AlYSn2 (I4/mmm)

This crystal was built from MgYSn2 (I4/mmm) by replacing Mg by Al.

r2SCAN: meta-GGA DFT (our DFT code), gave the structure
HSE06: hybrid DFT (our DFT code), relaxed for itself
PBEsol: plane-wave DFT (our DFT code), relaxed for itself

Computing times, on virtual CPUs of a shared Intel Xeon server
Method | k-points | One run
r2SCAN (our DFT code) | 11×11×11 | 1.7 min on 1 CPU
PBEsol (our DFT code) | 11×11×11 | 71 s on 1 CPU
MS-PBEl (VASP) | 11×11×11 | not given
r2SCAN+D3(BJ)+SOC (our DFT code) | 11×11×11 | 1.9 min on 1 CPU
HISS (our DFT code) | 9×9×9 | 38 s on 6 CPUs
HSE06 (our DFT code) | 9×9×9 | 51 s on 6 CPUs
One run is the wall time to compute the 4-atom cell from scratch, at fixed geometry with those k-points, plus any analysis of its bands, orbitals and charges, which differs between methods.

The plasma energy is the unscreened one, from the bands' slopes on the Fermi surface, which was sampled on a fine grid of its own, and not on the k-mesh. It is not the plasmon's energy, which is shifted by transitions between bands. Among metals that have been measured, Drude fits to optical data mostly come within 10% of such values for simple and noble metals. They are up to about 40% lower for transition metals and their compounds, and lower still for strongly correlated ones. The mean over directions is a root mean square. The resistivity is only the part that phonons cause in a perfect, ordered crystal, by the Boltzmann equation with harmonic phonons and no thermal expansion. In tests, half of 74 compounds measured 1.1 to 2 times r2SCAN's value, or 1.2 to 2.1 times PBEsol's, in part from their defects. A quarter measured more, carbides often several times as much, and a few about a third less than was computed. The mean over directions is the inverse of the mean conductivity, and is near a polycrystal's value. HSE06 tends to make a metal's bands too wide and its moments too large, so a GGA is often nearer to measurement.

Tetragonal, I4/mmm (No. 139), with a = 4.434 Å, c = 9.597 Å
Al 2b (0, 0, 1/2)
Y 2a (0, 0, 0)
Sn 4d (0, 1/2, 1/4)

Property | r2SCAN | HSE06 | PBEsol
Formation energy (eV/atom) | −0.369 | −0.412 | −0.461
Volume per atom (Å³) | 23.58 | 23.51 | 22.90
Resistivity from phonons at 300 K (mean over directions), in μΩ cm | 19.7 | n/a | 15.2
Drude plasma energy (mean over directions), in eV | 5.70 | n/a | 5.63

It has no band gap in r2SCAN, and the states at the Fermi level are mainly Sn p and Y d. It has none in HISS or HSE06 either.

At 0 K, r2SCAN finds no imaginary vibration in a supercell of 256 atoms.